Monoclinic Y4ScGa3C4O4 from first principles

Y4ScGa3C4O4 was modelled from YAlCO (R-3m) by replacing Al by Sc, then replacing 75% of the Sc by Ga in an ordered pattern.

Method
r2SCAN: meta-GGA DFT (VASP), gave the structure
HSE06: hybrid DFT (VASP), at the r2SCAN geometry
PBEsol: plane-wave DFT (VASP), relaxed for itself

Computing times, on virtual CPUs of a shared Intel Xeon server
Method | k-points | One run
r2SCAN (VASP) | 7×4×2 | 3.7 min on 6 CPUs
PBEsol (VASP) | 7×4×2 | 4.1 min on 2 CPUs
HSE06 (VASP) | 4×2×1 | 5.8 min on 16 CPUs
One run is the wall time to compute the 16-atom cell from scratch, at fixed geometry with those k-points, plus any analysis of its bands, orbitals and charges, which differs between methods.

The formation energy's elemental references include diamond-cubic C.

Properties
Band gap (eV): r2SCAN gives 0.86, HSE06 gives 1.29, PBEsol gives 0.55
Formation energy (eV/atom): r2SCAN gives −1.689, PBEsol gives −1.518
Volume per atom (Å³): r2SCAN gives 14.08, PBEsol gives 13.79
Harmonic-mean electron mass (m_e): r2SCAN gives 0.483, PBEsol gives 0.457

In r2SCAN the gap is indirect; the conduction edge is mainly Y d and Sc d.

Stability
At 0 K, the machine-learned potential SevenNet-0 finds no imaginary vibration in a supercell of 32 atoms. Its r2SCAN energy of mixing from YScCO and YGaCO in the R-3m structure is +12 meV/atom.

Structure
The crystal is monoclinic (Pm). Its primitive cell in extended XYZ format, in Å:
16
Lattice="-3.4971 0 0 0 -6.0254 -0.0313 0 2.0671 10.6987" pbc="T T T"
C 0 -4.021 6.757
C -1.749 -0.994 6.913
C 0 0.02 3.632
C -1.749 -2.995 3.73
O 0 -3.877 1.05
O -1.749 -1.094 1.125
O 0 0.195 9.578
O -1.749 -3.005 9.811
Ga 0 -3.944 2.98
Ga -1.749 -1.031 3.042
Ga 0 0.045 7.574
Sc -1.749 -3.096 7.797
Y 0 0.032 0.308
Y -1.749 -0.879 10.553
Y -1.749 1.009 5.225
Y 0 -2.007 5.294